Crystal record: HgAlTeBr (P3m1)

This crystal was derived from HgAlSeBr (Cm) by replacing Se by Te.

VASP relaxed the cell in PBEsol, with PBE PAW potentials (Al, Br, Te, Hg), a 450 eV cutoff, Gaussian smearing of 0.02 eV. That geometry also served for the hybrid HSE06 (PySCF). A copy was also relaxed with the machine-learned potential MACE-MPA-0.

Computing times, on virtual CPUs of a shared AMD EPYC server
Method | k-points | One run
PBEsol (VASP) | 9×9×3 | not given
mTASK (VASP) | 9×9×3 | not given
DD-r2SCANH (VASP) | 5×5×2 | not given
HSE06 (PySCF) | 5×5×2 | 14 min on 1 CPU
MACE-MPA-0 | n/a | under 1 s on 1 CPU
One run is the wall time to compute the 4-atom cell from scratch, at fixed geometry with those k-points, plus any analysis of its bands, orbitals and charges, which differs between methods. One run of DD-r2SCANH (VASP) leaves out the run for its permittivity.

The cell's proportions changed by 29% as it relaxed. The HSE06 k-mesh misses a band edge, which was reached by a step of 0.25 eV along the PBEsol bands. Spin-orbit coupling is left out of the properties listed below, though the crystal holds Hg and Te. The formation energy's elemental references include the Br2 molecule.

data_HgAlTeBr
_symmetry_space_group_name_H-M 'P3m1'
_symmetry_Int_Tables_number 156
_cell_length_a 4.059
_cell_length_b 4.059
_cell_length_c 9.343
_cell_angle_alpha 90
_cell_angle_beta 90
_cell_angle_gamma 120
loop_
_atom_site_label
_atom_site_fract_x
_atom_site_fract_y
_atom_site_fract_z
Al1 0.3333 0.6667 0.4385
Te1 0.6667 0.3333 0.3044
Br1 0.3333 0.6667 0.68
Hg1 0 0 0.9856

At 0 K, PBEsol finds a vibration that is very soft or unstable.

Method | Band gap (eV) | Formation energy (eV/atom) | Volume per atom (Å³) | Bulk modulus (GPa)
PBEsol | 2.23 | −0.502 | 33.33 | 13
HSE06 | 2.92 | n/a | n/a | n/a
MACE-MPA-0 | n/a | −0.616 | 39.43 | n/a

In PBEsol the gap is indirect; the valence edge is mainly Hg s. mTASK in the program VASP disagrees on the band gap, giving 3.79 eV. PBEsol in the program Quantum ESPRESSO has no result, as it relaxes the parent to another structure. Local-orbital PBEsol in the program SIESTA has no result, as it relaxes the parent to another structure.